Computed properties of W2Co2BAs (Pmn21)

W2Co2BAs was modelled from W2Co2BP (Pmn21; itself made from CoWP by substitution) by replacing P by As.

VASP relaxed the cell in PBEsol, with PBE PAW potentials (B, Co, As, W_sv), a 520 eV cutoff, Gaussian smearing of 0.1 eV. A copy was also relaxed with the machine-learned potential MACE-MPA-0.

Computing times, on virtual CPUs of a shared server
Method | k-points | One run
PBEsol (VASP) | 9×5×5 | 2.6 min on 2 CPUs
MACE-MPA-0 | n/a | under 1 s on 1 CPU
One run is the wall time to compute the 12-atom cell from scratch, at fixed geometry with those k-points, plus any analysis of its bands, orbitals and charges, which differs between methods.

The density of states is a broadened average over interpolated bands, and can be 20% or more from the value at the Fermi level itself. The properties listed below are for a state with no moment on Co.

data_W2Co2BAs
_symmetry_space_group_name_H-M 'Pmn21'
_symmetry_Int_Tables_number 31
_cell_length_a 3.422
_cell_length_b 6.017
_cell_length_c 6.775
_cell_angle_alpha 90
_cell_angle_beta 90
_cell_angle_gamma 90
loop_
_atom_site_label
_atom_site_fract_x
_atom_site_fract_y
_atom_site_fract_z
B1 0 0.4722 0.3754
As1 0 0.9824 0.1264
Co1 0 0.1212 0.4325
Co2 0 0.5993 0.0571
W1 0 0.2559 0.8346
W2 0 0.6824 0.6738

Property | Method and value
Formation energy (eV/atom) | PBEsol gives −0.232, MACE-MPA-0 gives −0.216
Volume per atom (Å³) | PBEsol gives 11.63, MACE-MPA-0 gives 11.69
Bulk modulus (GPa) | MACE-MPA-0 gives 307
Density of states within 0.4 eV of E_F (states/eV per atom) | PBEsol gives 0.67

It has no band gap in PBEsol, and the states at the Fermi level are mainly Co d and W d.

At 0 K, MACE-MPA-0 finds no imaginary vibration in a supercell of 24 atoms.